Computed properties of ScInGa4Al6N12 (P1)

ScInGa4Al6N12 was built from InGa2Al3N6 (Cm; itself made from AlN by substitution) by replacing 50% of the In by Sc in an ordered pattern.

Method
VASP relaxed the cell in r2SCAN, with PBE PAW potentials (N, Al, Sc_sv, Ga_d, In_d), a 520 eV cutoff, Gaussian smearing of 0.02 eV. That geometry also served for the hybrid HSE03 (VASP).

Computing times, on virtual CPUs of a shared Intel Xeon server
Method | k-points | One run
r2SCAN (VASP) | 4×4×3 | not given
SCAN (GPAW) | 4×4×3 | 36 min on 8 CPUs
HSE03 (VASP) | 3×3×2 | not given
One run is the wall time to compute the 24-atom cell from scratch, at fixed geometry with those k-points, plus any analysis of its bands, orbitals and charges, which differs between methods.

Structure
The crystal is triclinic (P1). Its primitive cell in POSCAR format:
ScInGa4Al6N12
1.0
5.1575 3.1829 0.0019
5.1574 -3.1826 0.0021
-0.0288 1.5916 -8.3607
N Al Ga Sc In
12 6 4 1 1
Direct
0.664 0.217 0.1049
0.1645 0.7166 0.1052
0.6346 0.7468 0.2258
0.1339 0.2471 0.2258
0.8281 0.0366 0.4266
0.3232 0.5415 0.4267
0.3124 0.0908 0.5568
0.8239 0.6031 0.5583
0.4823 0.3828 0.8009
0.9851 0.8847 0.7992
0.4641 0.905 0.8835
0.9633 0.4059 0.8835
0.6393 0.8656 0.4413
0.1448 0.3599 0.4413
0.3027 0.193 0.7805
0.8056 0.6976 0.7841
0.7755 0.2215 0.8942
0.2741 0.7226 0.8944
0.4732 0.0275 0.1089
0.9735 0.5275 0.109
0.4474 0.5544 0.2148
0.9468 0.0546 0.2146
0.1044 0.8837 0.5583
0.6133 0.3941 0.5613

Properties
Method | Band gap (eV) | Formation energy (eV/atom) | Volume per atom (Å³) | Harmonic-mean electron mass (m_e)
r2SCAN | 3.19 | −1.202 | 11.44 | 0.271
HSE03 | 3.73 | n/a | n/a | n/a

In r2SCAN the gap is direct in this ordered cell; the valence edge is mainly N p.

Stability
At 0 K, the machine-learned potential MACE-MPA-0 finds no imaginary vibration at the zone centre.